Crystal record: Zr4VN5 (R-3m)

Zr4VN5 was modelled from Ti4VN5 (R-3m; itself made from TiN by substitution) by replacing Ti by Zr.

How was it computed?
We optimised the atoms and lattice with plane-wave PBEsol in VASP, keeping the symmetry. For comparison we relaxed it with the machine-learned potential PET-OMat-S.

Computing times, on virtual CPUs of a shared AMD EPYC server
Method | k-points | One run
PBEsol (VASP) | 11×11×11 | 2.2 min on 6 CPUs
TPSS (VASP) | 11×11×11 | 5.1 min on 8 CPUs
PET-OMat-S | n/a | under 1 s on 1 CPU
One run is the wall time to compute the 10-atom cell from scratch, at fixed geometry with those k-points, plus any analysis of its bands, orbitals and charges, which differs between methods.

The density of states is a broadened average over interpolated bands, and can be 20% or more from the value at the Fermi level itself.

Where are the atoms?
data_Zr4VN5
_symmetry_space_group_name_H-M 'R-3m'
_symmetry_Int_Tables_number 166
_cell_length_a 3.173
_cell_length_b 3.173
_cell_length_c 38.333
_cell_angle_alpha 90
_cell_angle_beta 90
_cell_angle_gamma 120
loop_
_atom_site_label
_atom_site_fract_x
_atom_site_fract_y
_atom_site_fract_z
N1 0 0 0.0968
N2 0 0 0.5
N3 0 0 0.3045
Zr1 0 0 0.3953
Zr2 0 0 0.2011
V1 0 0 0

What does the calculation predict?
Method | Formation energy (eV/atom) | Volume per atom (Å³) | Bulk modulus (GPa) | Density of states at E_F (states/eV per atom)
PBEsol | −1.772 | 11.14 | n/a | 0.45
PET-OMat-S | −1.627 | 11.50 | 238 | n/a

It has no band gap in PBEsol, and the states at the Fermi level are mainly V d and Zr d.

What is known of its stability?
At 0 K, PET-OMat-S finds no imaginary vibration in a supercell of 40 atoms.